Crystal record: SrGaP (P3m1)

SrGaP was built from SrGaSb (P3m1) by replacing Sb by P.

The geometry is from r2SCAN (VASP, 450 eV cutoff) under symmetry constraints. Values from PBEsol (Quantum ESPRESSO) and the machine-learned potential PET-OMat-S+D3(BJ) follow a separate relaxation.

Computing times, on virtual CPUs of a shared Intel Xeon server
Method | k-points | One run
r2SCAN (VASP) | 7×7×6 | not given
PBEsol (Quantum ESPRESSO) | 7×7×6 | 83 s on 1 CPU
HSE06 (VASP) | 4×4×3 | not given
PET-OMat-S+D3(BJ) | n/a | under 1 s on 1 CPU
One run is the wall time to compute the 3-atom cell from scratch, at fixed geometry with those k-points, plus any analysis of its bands, orbitals and charges, which differs between methods.

The formation energy's elemental references include orthorhombic P.

Property | r2SCAN | PBEsol | PET-OMat-S+D3(BJ)
Band gap (eV) | 0.09 | 0.00 | n/a
Formation energy (eV/atom) | −0.810 | −0.713 | −0.730
Volume per atom (Å³) | 24.43 | 23.67 | 23.79
Bulk modulus (GPa) | n/a | 47 | 46
Shear modulus (GPa) | n/a | 29 | 33
Debye temperature from elasticity (K) | n/a | 295 | 314
Highest TO phonon at Γ (cm⁻¹) | n/a | 257 | 261

At 0 K, PBEsol finds no imaginary vibration at the zone centre.

Trigonal, P3m1 (No. 156), with a = 4.031 Å, c = 5.210 Å
Ga 1b (1/3, 2/3, 0.391)
Sr 1a (0, 0, 0.963)
P 1c (2/3, 1/3, 0.584)